Relaxed structures: HfNiSn

In HfNiSn, every Hf atom was replaced by Ti or Zr. Each began in the structure of HfNiSn, and the atoms and the lattice relaxed within its symmetry.

TiNiSn (F-43m), relaxed in PW91 (GPAW):
{"group": "F-43m", "cell": {"a": 5.94}, "sites": [["Ni", "4d", 0.25, 0.25, 0.75], ["Sn", "4b", 0, 0, 0.5], ["Ti", "4a", 0, 0, 0]]}

ZrNiSn (F-43m), relaxed in PBEsol (VASP):
{"group": "F-43m", "cell": {"a": 6.07}, "sites": [["Ni", "4d", 0.25, 0.25, 0.75], ["Sn", "4b", 0, 0, 0.5], ["Zr", "4a", 0, 0, 0]]}

ZrNiSn (F-43m), relaxed in PW91 (GPAW):
{"group": "F-43m", "cell": {"a": 6.139}, "sites": [["Ni", "4d", 0.25, 0.25, 0.75], ["Sn", "4b", 0, 0, 0.5], ["Zr", "4a", 0, 0, 0]]}

ZrNiSn (F-43m), relaxed in r2SCAN (GPAW):
{"group": "F-43m", "cell": {"a": 6.113}, "sites": [["Ni", "4d", 0.25, 0.25, 0.75], ["Sn", "4b", 0, 0, 0.5], ["Zr", "4a", 0, 0, 0]]}

TiNiSn (F-43m), held on the lattice of HfNiSn, spin-polarized, relaxed in PBEsol (VASP):
{"group": "F-43m", "cell": {"a": 6.034}, "sites": [["Ni", "4d", 0.25, 0.25, 0.75], ["Sn", "4b", 0, 0, 0.5], ["Ti", "4a", 0, 0, 0]]}

TiNiSn (F-43m), held on the lattice of HfNiSn, spin-polarized, relaxed in PW91 (GPAW):
{"group": "F-43m", "cell": {"a": 6.115}, "sites": [["Ni", "4d", 0.25, 0.25, 0.75], ["Sn", "4b", 0, 0, 0.5], ["Ti", "4a", 0, 0, 0]]}
